Relaxed structures from a DFT study of interstitial Cr in CeO2 (Fm-3m)

They can include metastable forms and reference structures, such as a clean host or a free molecule. Learned potentials proposed many of the starting structures, and made any amorphous part.

A periodic cell (Ce20CrO40, charge +5, net moment 1 μB), relaxed in HSE06:
61
Lattice="-2.7188 5.4377 8.1565 8.1565 5.4377 2.7188 -8.1565 5.4377 -2.7188" pbc="T T T"
O -6.742 6.667 -1.293
Ce -5.342 5.318 -0.124
Ce -2.719 2.632 -0.003
Ce -2.719 8.164 -0.003
Ce -0.095 5.317 0.117
O -4.068 4.018 1.261
O -4.209 6.72 1.349
O 1.305 6.668 1.288
O -1.463 6.788 1.349
O 1.394 9.385 1.305
O -1.321 9.509 1.328
O 1.325 3.948 1.407
O 4.04 4.071 1.386
O -4.047 9.433 1.374
O -1.39 4.043 1.472
O 4.037 6.762 1.507
O -7.215 7.323 1.81
Ce -0.03 2.554 2.457
Ce -2.786 5.482 2.646
Ce -0.058 8.197 2.652
Cr -8.156 8.524 2.715
Ce -2.699 10.861 2.71
Ce 2.68 5.382 2.822
Ce -5.191 8.132 2.755
O 6.839 6.762 3.925
O -7.085 9.16 3.877
O -9.502 9.759 3.895
O -1.451 12.037 3.88
O -1.379 6.701 4.03
O -4.001 6.857 4.028
O 1.359 7.04 4.035
O 1.376 9.783 4.008
O 4.074 6.733 4.143
O -1.355 9.367 4.123
O -4.164 9.557 4.14
O -4.155 12.295 4.123
O -1.071 3.722 4.273
O 1.344 4.319 4.256
Ce 0 5.876 5.435
Ce 2.767 8.191 5.386
Ce 0 10.719 5.435
Ce -2.965 13.57 5.396
Ce -2.766 8.192 5.484
Ce -5.37 10.92 5.505
O -0.941 12.762 6.341
O -4.074 6.733 6.726
O 1.355 9.367 6.746
O -6.767 9.481 6.679
O 4.164 9.557 6.73
O 1.379 6.702 6.839
O -1.358 7.042 6.834
O -6.693 12.226 6.801
O -3.946 12.157 6.802
O -4.089 9.455 6.89
O -1.377 9.784 6.86
O 1.451 12.036 6.99
Ce -2.679 5.382 8.048
Ce 0.058 8.197 8.217
Ce 2.699 10.861 8.16
Ce 0.03 13.429 8.412
O 4.047 9.433 9.495

A periodic cell (Ce20CrO40, charge +4, net moment 2 μB), relaxed in HSE06:
61
Lattice="-2.7188 5.4377 8.1565 8.1565 5.4377 2.7188 -8.1565 5.4377 -2.7188" pbc="T T T"
O -6.742 6.698 -1.28
Ce -5.352 5.341 -0.095
Ce -2.72 2.643 -0.004
Ce -2.719 8.162 -0.001
Ce -0.085 5.343 0.089
O -4.065 4.024 1.287
O 1.304 6.699 1.275
O 1.381 9.42 1.313
O -1.33 9.511 1.333
O 1.338 3.983 1.399
O -1.38 4.064 1.432
O 4.049 4.073 1.381
O -4.191 6.723 1.354
O -1.449 6.793 1.355
O -4.072 9.445 1.363
O 4.033 6.775 1.494
O -7.184 7.226 1.767
Ce -0.032 2.607 2.506
Ce -2.768 5.469 2.668
Ce -0.047 8.191 2.662
Cr -8.157 8.507 2.714
Ce -2.707 10.866 2.707
Ce 2.687 5.392 2.793
Ce -5.232 8.131 2.77
O 6.842 6.775 3.938
O -6.999 9.21 3.915
O -9.44 9.67 3.931
O -1.489 12.076 3.897
O -1.362 6.724 4.045
O -3.987 6.844 4.036
O 1.366 6.981 4.034
O 1.384 9.724 4.018
O 4.077 6.742 4.133
O -1.345 9.395 4.113
O -4.134 9.553 4.137
O -4.169 12.283 4.115
O -1.159 3.777 4.233
O 1.282 4.231 4.218
Ce 0 5.814 5.435
Ce 2.753 8.187 5.393
Ce 0.001 10.742 5.436
Ce -2.922 13.569 5.382
Ce -2.754 8.189 5.476
Ce -5.387 10.906 5.484
O -0.971 12.664 6.384
O -4.075 6.742 6.738
O -6.777 9.504 6.717
O 4.133 9.552 6.733
O 1.363 6.721 6.826
O -1.366 6.982 6.835
O 1.345 9.392 6.757
O -6.707 12.231 6.796
O -3.966 12.161 6.797
O -4.091 9.462 6.864
O -1.385 9.725 6.851
O 1.488 12.071 6.973
Ce -2.686 5.39 8.076
Ce 0.047 8.19 8.208
Ce 2.707 10.867 8.164
Ce 0.032 13.482 8.363
O 4.071 9.445 9.506

A periodic cell (Ce20CrO40, charge +3, net moment 3 μB), relaxed in HSE06:
61
Lattice="-2.7188 5.4377 8.1565 8.1565 5.4377 2.7188 -8.1565 5.4377 -2.7188" pbc="T T T"
O -6.761 6.709 -1.288
Ce -5.368 5.371 -0.07
Ce -2.719 2.651 -0.003
Ce -2.719 8.141 -0.003
Ce -0.069 5.37 0.064
O -4.052 4.016 1.331
O 1.324 6.709 1.283
O 1.362 9.439 1.281
O -1.352 9.511 1.334
O 1.357 4.002 1.431
O -1.366 4.074 1.361
O 4.071 4.074 1.38
O -4.158 6.708 1.362
O -1.426 6.793 1.355
O -4.112 9.438 1.354
O 4.046 6.774 1.472
O -7.128 7.203 1.699
Ce -0.061 2.622 2.551
Ce -2.738 5.419 2.694
Ce -0.035 8.2 2.652
Cr -8.157 8.592 2.716
Ce -2.72 10.847 2.703
Ce 2.694 5.405 2.782
Ce -5.269 8.096 2.796
O -9.354 9.694 3.88
O -1.483 12.039 3.93
O -1.361 6.744 4.038
O 6.83 6.774 3.959
O 1.378 6.992 4.025
O 1.393 9.724 4.014
O -1.32 3.77 4.094
O 4.073 6.731 4.113
O -3.988 6.817 4.057
O -6.836 9.208 4.057
O -1.325 9.391 4.106
O -4.078 9.54 4.117
O -4.169 12.255 4.093
O 1.198 4.256 4.271
Ce 0 5.848 5.435
Ce 2.749 8.197 5.405
Ce 0 10.801 5.435
Ce -2.887 13.534 5.355
Ce -2.748 8.197 5.465
Ce -5.418 10.856 5.457
O -1.029 12.641 6.451
O -4.073 6.731 6.756
O 1.362 6.744 6.832
O -1.377 6.992 6.844
O 1.325 9.391 6.762
O -6.79 9.511 6.79
O -4.104 9.453 6.819
O 4.078 9.541 6.753
O -3.998 12.145 6.79
O -6.73 12.23 6.795
O -1.394 9.724 6.855
O 1.483 12.039 6.939
Ce -2.694 5.405 8.087
Ce 0.035 8.201 8.219
Ce 2.72 10.847 8.167
Ce 0.06 13.497 8.318
O 4.113 9.438 9.516

A periodic cell (Ce20CrO40, charge +2), relaxed in HSE06:
61
Lattice="-2.7188 5.4377 8.1565 8.1565 5.4377 2.7188 -8.1565 5.4377 -2.7188" pbc="T T T"
O -6.776 6.781 -1.367
Ce -2.722 2.717 -0.021
Ce -5.434 5.438 -0.015
Ce -2.722 8.157 -0.019
O -4.071 4.075 1.333
O -1.359 4.097 1.337
O 1.379 4.089 1.35
O -4.079 6.776 1.345
O -1.37 6.798 1.33
O 1.332 6.783 1.329
O -4.076 9.533 1.345
O -1.368 9.515 1.331
O 1.334 9.526 1.331
O -6.89 6.892 1.44
Ce 0.01 2.718 2.592
Ce -2.717 5.435 2.693
Ce 2.722 5.433 2.706
Cr -8.159 8.156 2.697
Ce -5.334 8.156 2.713
Ce -0.027 8.156 2.678
Ce -2.715 10.879 2.694
O -1.38 6.792 4.045
O 1.371 6.797 4.041
O -9.437 9.428 3.966
O -6.901 9.419 3.969
O -1.38 9.515 4.045
O 1.371 9.518 4.041
O -4.071 12.223 4.036
O -1.261 3.981 4.149
O -4.09 6.785 4.081
O 4.086 6.797 4.055
O 6.798 6.778 4.053
O -4.093 9.529 4.083
O -1.267 12.324 4.142
O 1.272 3.987 4.154
Ce -0.003 5.551 5.418
Ce -2.744 8.156 5.441
Ce 2.737 8.156 5.396
Ce -0.002 10.761 5.418
Ce -5.446 10.872 5.425
Ce -2.829 13.594 5.405
O -1.273 12.329 6.678
O 1.263 12.321 6.695
O -4.091 6.796 6.782
O -1.377 6.797 6.795
O 1.373 6.792 6.793
O -6.805 9.535 6.78
O -4.09 9.514 6.784
O -1.378 9.519 6.796
O 1.373 9.514 6.793
O 4.087 9.529 6.753
O -6.793 12.236 6.788
O -4.085 12.215 6.773
Ce -2.729 10.878 8.132
Ce 2.708 10.88 8.142
Ce 0.021 8.156 8.16
Ce -0.016 13.593 8.244
O 1.361 9.515 9.507
O 4.069 9.533 9.491
O 1.351 12.216 9.502
Ce 5.429 10.868 10.849

A periodic cell (Ce20CrO40, charge +6), relaxed in DD-RSH-CAM:
61
Lattice="-2.7188 5.4377 8.1565 8.1565 5.4377 2.7188 -8.1565 5.4377 -2.7188" pbc="T T T"
O -6.807 6.738 -1.405
O -4.043 6.83 -1.332
Ce -5.442 5.442 -0.028
Ce -2.728 8.155 0.004
Ce -2.687 2.689 0.055
Ce -0.073 5.298 0.154
O 1.358 6.739 1.217
O -4.065 4.073 1.316
O -6.763 6.707 1.328
O -1.387 6.796 1.333
O -4.207 9.448 1.33
O -1.398 9.538 1.337
O 1.353 9.461 1.276
O -4.056 6.75 1.385
O -1.348 4.033 1.49
O 1.398 4.008 1.543
O 4.078 6.778 1.493
O -7.137 9.244 1.721
Ce 0.012 2.511 2.629
Ce -0.047 8.214 2.585
Ce 2.805 5.411 2.73
Ce -2.747 5.488 2.653
Ce 8.075 5.488 2.714
Ce -2.745 10.85 2.732
Ce -5.321 7.996 2.756
Cr -8.381 8.908 2.941
O -9.388 9.819 3.913
O -1.445 12.101 3.921
O -1.355 6.818 3.999
O 1.427 6.828 3.979
O 6.825 6.764 3.995
O -7.072 9.336 4
O 1.363 9.483 3.991
O -3.989 6.808 4.064
O 4.124 6.769 4.125
O -1.364 9.437 4.101
O -4.203 9.521 4.125
O -4.178 12.234 4.089
O -1.26 3.858 4.331
Ce 2.791 8.22 5.343
Ce 0.089 10.721 5.336
Ce -3.052 13.504 5.332
Ce 0.013 6.152 5.424
Ce -2.817 8.255 5.443
Ce -5.426 10.893 5.527
O -0.739 12.898 6.174
O 1.369 9.453 6.712
O 4.12 9.516 6.738
O -4.077 6.749 6.778
O -1.356 7.139 6.768
O -6.77 9.507 6.764
O -3.999 12.141 6.775
O 1.367 6.825 6.851
O -4.091 9.465 6.881
O -1.342 9.901 6.895
O 1.521 12.147 6.9
Ce 2.75 10.877 8.131
Ce 0.044 8.274 8.234
Ce 0.108 13.501 8.488
O 4.125 9.431 9.498
O 1.398 9.557 9.496

A periodic cell (Ce20CrO40, charge +5, net moment 1 μB), relaxed in DD-RSH-CAM:
61
Lattice="-2.7188 5.4377 8.1565 8.1565 5.4377 2.7188 -8.1565 5.4377 -2.7188" pbc="T T T"
O -6.751 6.649 -1.29
Ce -5.343 5.303 -0.133
Ce -2.718 2.631 -0.002
Ce -2.719 8.171 -0.003
Ce -0.095 5.302 0.128
O -4.068 3.988 1.268
O 1.314 6.65 1.284
O -1.459 6.814 1.344
O 1.386 9.363 1.304
O -1.332 9.54 1.34
O 1.333 3.926 1.407
O 4.051 4.103 1.374
O -4.215 6.694 1.364
O -4.062 9.4 1.356
O -1.379 4.065 1.479
O 4.046 6.789 1.508
O -7.216 7.342 1.816
Ce -0.037 2.546 2.456
Ce -2.799 5.5 2.643
Ce -0.068 8.2 2.653
Cr -8.156 8.526 2.715
Ce -2.695 10.864 2.707
Ce 2.681 5.379 2.823
Ce -5.192 8.139 2.756
O 6.831 6.789 3.924
O -7.09 9.14 3.873
O -9.494 9.782 3.885
O -1.435 12.015 3.883
O -1.378 6.681 4.022
O -4.004 6.881 4.034
O 1.36 7.058 4.039
O 1.377 9.807 4.008
O 4.073 6.698 4.142
O -1.349 9.348 4.128
O -4.161 9.579 4.126
O -4.153 12.319 4.116
O -1.067 3.701 4.277
O 1.336 4.342 4.265
Ce 0 5.878 5.435
Ce 2.767 8.187 5.387
Ce 0 10.728 5.435
Ce -2.964 13.577 5.394
Ce -2.766 8.188 5.484
Ce -5.357 10.938 5.508
O -0.94 12.781 6.334
O -4.073 6.698 6.728
O 1.349 9.349 6.74
O -6.778 9.503 6.672
O 4.161 9.579 6.744
O 1.378 6.682 6.848
O -1.359 7.059 6.83
O -3.94 12.131 6.787
O -6.697 12.252 6.807
O -4.089 9.425 6.882
O -1.379 9.808 6.861
O 1.435 12.015 6.988
Ce -2.68 5.379 8.047
Ce 0.068 8.199 8.216
Ce 2.697 10.863 8.163
Ce 0.037 13.42 8.412
O 4.063 9.399 9.514

A periodic cell (Ce20CrO40, charge +4, net moment 2 μB), relaxed in DD-RSH-CAM:
61
Lattice="-2.7188 5.4377 8.1565 8.1565 5.4377 2.7188 -8.1565 5.4377 -2.7188" pbc="T T T"
O -6.752 6.669 -1.281
Ce -5.352 5.328 -0.104
Ce -2.719 2.638 -0.004
Ce -2.718 8.166 -0.002
Ce -0.085 5.329 0.098
O -4.061 3.985 1.294
O 1.315 6.67 1.275
O -4.086 9.401 1.347
O 1.375 9.389 1.307
O -1.341 9.547 1.344
O 1.345 3.952 1.405
O -1.371 4.088 1.435
O 4.06 4.109 1.37
O -4.192 6.684 1.369
O -1.447 6.824 1.35
O 4.041 6.804 1.492
O -7.187 7.267 1.771
Ce -0.038 2.596 2.502
Ce -2.776 5.479 2.667
Ce -0.056 8.197 2.658
Cr -8.156 8.523 2.715
Ce -2.705 10.863 2.705
Ce 2.682 5.387 2.801
Ce -5.229 8.128 2.772
O 6.835 6.804 3.94
O -6.995 9.183 3.922
O -9.438 9.724 3.916
O -1.469 12.033 3.903
O -1.366 6.7 4.033
O -3.989 6.873 4.044
O 1.367 7.02 4.035
O 1.386 9.767 4.013
O 4.074 6.697 4.13
O -1.338 9.362 4.122
O -4.131 9.577 4.12
O -4.167 12.311 4.106
O -1.161 3.745 4.228
O 1.281 4.285 4.235
Ce 0 5.836 5.435
Ce 2.756 8.189 5.391
Ce 0.001 10.755 5.435
Ce -2.926 13.565 5.379
Ce -2.757 8.19 5.478
Ce -5.381 10.916 5.484
O -0.968 12.705 6.38
O -4.073 6.697 6.74
O 1.338 9.362 6.747
O -6.785 9.527 6.716
O 1.366 6.7 6.838
O -1.366 7.021 6.834
O 4.131 9.576 6.75
O -3.964 12.121 6.782
O -6.709 12.262 6.8
O -4.095 9.422 6.857
O -1.388 9.767 6.855
O 1.469 12.032 6.967
Ce -2.681 5.386 8.068
Ce 0.056 8.197 8.211
Ce 2.705 10.864 8.165
Ce 0.038 13.471 8.368
O 4.086 9.4 9.522

A periodic cell (Ce20CrO40, charge +3, net moment 3 μB), relaxed in DD-RSH-CAM:
61
Lattice="-2.7188 5.4377 8.1565 8.1565 5.4377 2.7188 -8.1565 5.4377 -2.7188" pbc="T T T"
O -6.763 6.669 -1.289
Ce -5.364 5.36 -0.082
Ce -2.719 2.639 -0.004
Ce -2.719 8.144 -0.003
Ce -0.073 5.359 0.075
O -4.041 3.97 1.338
O 1.325 6.67 1.284
O -4.129 9.388 1.336
O 1.351 9.401 1.269
O -1.362 9.551 1.341
O 1.369 3.964 1.443
O -1.361 4.099 1.364
O 4.081 4.113 1.372
O -4.159 6.661 1.371
O -1.43 6.831 1.353
O 4.046 6.804 1.472
O -7.132 7.249 1.706
Ce -0.06 2.61 2.542
Ce -0.046 8.206 2.642
Ce -2.744 5.424 2.692
Cr -8.157 8.617 2.716
Ce -2.72 10.842 2.701
Ce 2.685 5.405 2.795
Ce -5.264 8.091 2.799
O -9.35 9.76 3.867
O -1.466 11.992 3.936
O -1.369 6.72 4.028
O 6.83 6.805 3.959
O 1.38 7.04 4.024
O 1.397 9.771 4.011
O -1.331 3.723 4.082
O 4.075 6.683 4.116
O -3.99 6.85 4.062
O -6.826 9.161 4.068
O -1.318 9.352 4.114
O -4.078 9.572 4.104
O -4.167 12.288 4.088
O 1.193 4.323 4.283
Ce 0.001 5.887 5.434
Ce 2.755 8.205 5.405
Ce 0 10.811 5.435
Ce -2.892 13.527 5.352
Ce -2.754 8.207 5.465
Ce -5.413 10.861 5.459
O -1.024 12.687 6.445
O -4.074 6.683 6.754
O 1.369 6.721 6.843
O -1.379 7.04 6.845
O -4.115 9.407 6.813
O 1.319 9.353 6.755
O -6.795 9.537 6.787
O 4.077 9.572 6.766
O -3.997 12.098 6.78
O -6.726 12.269 6.797
O -1.398 9.771 6.858
O 1.466 11.992 6.934
Ce -2.683 5.405 8.075
Ce 0.046 8.206 8.228
Ce 2.72 10.843 8.169
Ce 0.06 13.485 8.327
O 4.13 9.387 9.533

A periodic cell (Ce20CrO40, charge +2), relaxed in DD-RSH-CAM:
61
Lattice="-2.7188 5.4377 8.1565 8.1565 5.4377 2.7188 -8.1565 5.4377 -2.7188" pbc="T T T"
O -6.777 6.783 -1.367
Ce -2.722 2.717 -0.022
Ce -5.433 5.436 -0.014
Ce -2.722 8.157 -0.019
O -4.069 4.073 1.335
O -1.354 4.096 1.335
O 1.378 4.087 1.35
O -1.368 6.8 1.328
O 1.333 6.785 1.329
O -1.366 9.514 1.329
O 1.335 9.523 1.331
O -4.077 6.777 1.351
O -6.88 6.885 1.433
O -4.074 9.531 1.35
Ce 0.014 2.718 2.59
Ce -2.716 5.437 2.692
Ce 2.722 5.436 2.707
Cr -8.159 8.156 2.698
Ce -5.332 8.156 2.718
Ce -0.031 8.156 2.676
Ce -2.714 10.877 2.694
O -1.377 6.792 4.047
O 1.369 6.797 4.044
O -9.446 9.435 3.973
O -6.893 9.426 3.979
O -1.377 9.515 4.047
O 1.369 9.518 4.044
O -4.071 12.226 4.037
O -1.269 3.988 4.14
O 1.282 3.995 4.146
O -4.09 6.788 4.08
O 4.088 6.798 4.057
O 6.803 6.781 4.05
O -4.093 9.527 4.082
O -1.274 12.316 4.133
Ce -0.003 5.554 5.418
Ce -2.746 8.156 5.444
Ce 2.738 8.155 5.393
Ce -0.002 10.757 5.418
Ce -5.447 10.874 5.426
Ce -2.831 13.594 5.401
O -1.282 12.322 6.685
O 1.27 12.314 6.704
O -4.092 6.796 6.78
O -1.374 6.797 6.792
O 1.37 6.792 6.791
O -6.81 9.535 6.783
O -4.092 9.513 6.782
O -1.376 9.519 6.793
O 1.369 9.514 6.79
O 4.087 9.527 6.755
O -6.795 12.237 6.79
O -4.087 12.216 6.768
Ce -2.73 10.877 8.132
Ce 2.707 10.878 8.142
Ce 0.024 8.156 8.162
Ce -0.02 13.593 8.246
O 1.359 9.515 9.509
O 4.067 9.53 9.486
O 1.346 12.218 9.504
Ce 5.428 10.869 10.848

A periodic cell (Ce20CrO40, charge +6, net moment 2 μB), relaxed in DD-RSH-CAM:
61
Lattice="-2.7188 5.4377 8.1565 8.1565 5.4377 2.7188 -8.1565 5.4377 -2.7188" pbc="T T T"
O -6.782 6.726 -1.455
O -4.067 6.787 -1.334
Ce -2.672 2.687 0.048
Ce -5.414 5.398 -0.027
Ce -2.764 8.115 0.017
Ce -0.037 5.335 0.117
O 1.345 9.478 1.228
O -4.04 4.067 1.331
O -6.649 6.618 1.304
O 1.357 6.728 1.309
O -1.424 9.475 1.33
O 1.436 4.029 1.436
O -4.019 6.757 1.392
O -1.369 6.754 1.351
O 4.102 6.753 1.43
O -4.201 9.468 1.367
O -1.296 4.029 1.464
O -7.21 9.151 1.592
Ce 0.143 2.554 2.497
Ce -0.027 8.203 2.613
Ce -2.844 10.745 2.648
Ce 2.798 5.435 2.67
Ce -2.744 5.502 2.671
Ce 8.061 5.46 2.721
Cr -8.526 8.595 2.73
Ce -5.37 7.967 2.756
O -9.589 9.685 3.704
O -7.232 9.183 3.892
O 1.432 6.746 4.011
O -1.313 6.983 4.037
O 1.35 9.409 4.017
O 6.808 6.7 4.117
O -3.985 6.77 4.083
O 4.113 6.762 4.068
O -4.251 9.463 4.121
O -1.434 9.721 4.065
O -4.025 12.16 4.054
O -0.997 12.732 4.318
O -1.415 4.231 4.435
Ce 2.785 8.171 5.338
Ce 0.029 5.968 5.424
Ce 0.126 10.749 5.426
Ce -3.135 13.523 5.424
Ce -2.747 8.254 5.462
Ce -5.425 10.842 5.526
O -1.023 12.745 6.586
O 1.374 9.416 6.737
O 1.442 6.746 6.83
O -4.058 6.77 6.827
O -1.328 7.004 6.762
O -6.728 9.484 6.756
O 4.056 9.48 6.761
O -4.087 12.145 6.8
O 1.499 12.077 6.811
O -4.052 9.478 6.874
O -1.337 9.742 6.851
Ce 2.75 10.863 8.144
Ce 0.082 8.214 8.176
Ce 0.079 13.489 8.408
O 1.396 9.521 9.502
O 4.056 9.455 9.526

A periodic cell (Ce20CrO40, charge +6, net moment 2 μB), relaxed in HSE06:
61
Lattice="-2.7188 5.4377 8.1565 8.1565 5.4377 2.7188 -8.1565 5.4377 -2.7188" pbc="T T T"
O -6.774 6.731 -1.454
O -4.056 6.783 -1.342
Ce -5.414 5.397 -0.026
Ce -2.762 8.117 0.022
Ce -2.671 2.689 0.051
Ce -0.029 5.353 0.099
O 1.33 9.476 1.223
O -4.041 4.059 1.334
O -6.652 6.627 1.309
O 1.366 6.729 1.31
O -1.359 6.756 1.349
O -1.432 9.48 1.329
O 1.431 4.032 1.43
O -4.017 6.752 1.387
O 4.112 6.752 1.432
O -4.208 9.464 1.369
O -1.304 4.037 1.47
O -7.199 9.166 1.586
Ce 0.135 2.569 2.498
Ce -0.028 8.204 2.618
Ce 2.789 5.421 2.68
Ce -2.736 5.489 2.677
Ce 8.075 5.46 2.715
Ce -5.366 7.98 2.749
Cr -8.517 8.582 2.732
Ce -2.825 10.758 2.656
O -9.587 9.671 3.711
O -7.218 9.199 3.903
O 1.429 6.752 4.007
O -1.32 6.974 4.038
O 1.352 9.415 4.011
O 6.811 6.707 4.123
O -3.991 6.769 4.084
O 4.114 6.754 4.074
O -4.243 9.462 4.126
O -1.429 9.715 4.063
O -4.033 12.159 4.056
O -1.007 12.71 4.31
O -1.411 4.218 4.43
Ce 2.778 8.17 5.344
Ce 0.032 5.957 5.421
Ce 0.123 10.761 5.424
Ce -3.133 13.524 5.425
Ce -2.749 8.251 5.46
Ce -5.433 10.835 5.515
O -1.033 12.72 6.593
O 1.377 9.421 6.739
O 1.439 6.748 6.824
O -4.05 6.776 6.832
O -1.33 6.99 6.763
O -6.742 9.486 6.766
O 4.062 9.481 6.755
O -1.338 9.733 6.843
O 1.492 12.088 6.81
O -4.079 12.153 6.806
O -4.059 9.486 6.873
Ce 2.744 10.868 8.144
Ce 0.074 8.21 8.175
Ce 0.082 13.487 8.403
O 1.386 9.515 9.506
O 4.049 9.469 9.519
